Relaxed structures: La4Y2O9

Biaxial strain was applied to La4Y2O9 in the (001) plane. Positive strain is tensile. Indices refer to the conventional cell of the ordered crystal (C2/m). The atoms and the rest of the lattice relaxed, so that the only stress is the imposed one.

La4Y2O9 (C2/m), relaxed in PBE (VASP):
{"group": "C2/m", "cell": {"a": 13.897, "b": 3.862, "c": 9.036, "beta": 103.38}, "sites": [["La", "4i", 0.025, 0, 0.2927], ["La", "4i", 0.2034, 0.5, 0.6497], ["O", "2a", 0, 0, 0], ["O", "4i", 0.0725, 0.5, 0.7794], ["O", "4i", 0.1116, 0, 0.5559], ["O", "4i", 0.1583, 0.5, 0.298], ["O", "4i", 0.2235, 0, 0.0894], ["Y", "4i", 0.1432, 0.5, 0.0274]]}

La4Y2O9 (C2/m), +1% biaxial strain in the (001) plane, relaxed in PBE (VASP):
{"group": "C2/m", "cell": {"a": 14.036, "b": 3.901, "c": 8.928, "beta": 103.9}, "sites": [["La", "4i", 0.0244, 0, 0.2904], ["La", "4i", 0.2005, 0.5, 0.6456], ["O", "2a", 0, 0, 0], ["O", "4i", 0.072, 0.5, 0.7795], ["O", "4i", 0.1104, 0, 0.5576], ["O", "4i", 0.1596, 0.5, 0.3024], ["O", "4i", 0.2234, 0, 0.0892], ["Y", "4i", 0.1453, 0.5, 0.0295]]}

La4Y2O9 (C2/m), +2% biaxial strain in the (001) plane, relaxed in PBE (VASP):
{"group": "C2/m", "cell": {"a": 14.175, "b": 3.939, "c": 8.826, "beta": 104.36}, "sites": [["La", "4i", 0.0234, 0, 0.2882], ["La", "4i", 0.1979, 0.5, 0.6415], ["O", "2a", 0, 0, 0], ["O", "4i", 0.0715, 0.5, 0.7798], ["O", "4i", 0.1095, 0, 0.5593], ["O", "4i", 0.1608, 0.5, 0.3066], ["O", "4i", 0.2234, 0, 0.0891], ["Y", "4i", 0.1474, 0.5, 0.0317]]}

La4Y2O9 (C2/m), +3% biaxial strain in the (001) plane, relaxed in PBE (VASP):
{"group": "C2/m", "cell": {"a": 14.314, "b": 3.978, "c": 8.735, "beta": 104.77}, "sites": [["La", "4i", 0.0222, 0, 0.2863], ["La", "4i", 0.1955, 0.5, 0.6377], ["O", "2a", 0, 0, 0], ["O", "4i", 0.0711, 0.5, 0.7801], ["O", "4i", 0.1087, 0, 0.5608], ["O", "4i", 0.1617, 0.5, 0.3102], ["O", "4i", 0.2233, 0, 0.0889], ["Y", "4i", 0.1495, 0.5, 0.0339]]}

La4Y2O9 (C2/m), +3% biaxial strain in the (001) plane, other dimensions held, relaxed in PBE (VASP):
{"group": "C2/m", "cell": {"a": 14.314, "b": 3.978, "c": 9.051, "beta": 103.76}, "sites": [["La", "4i", 0.0244, 0, 0.287], ["La", "4i", 0.1978, 0.5, 0.6478], ["O", "2a", 0, 0, 0], ["O", "4i", 0.0719, 0.5, 0.7804], ["O", "4i", 0.1117, 0, 0.557], ["O", "4i", 0.1573, 0.5, 0.295], ["O", "4i", 0.2244, 0, 0.0891], ["Y", "4i", 0.1476, 0.5, 0.0303]]}
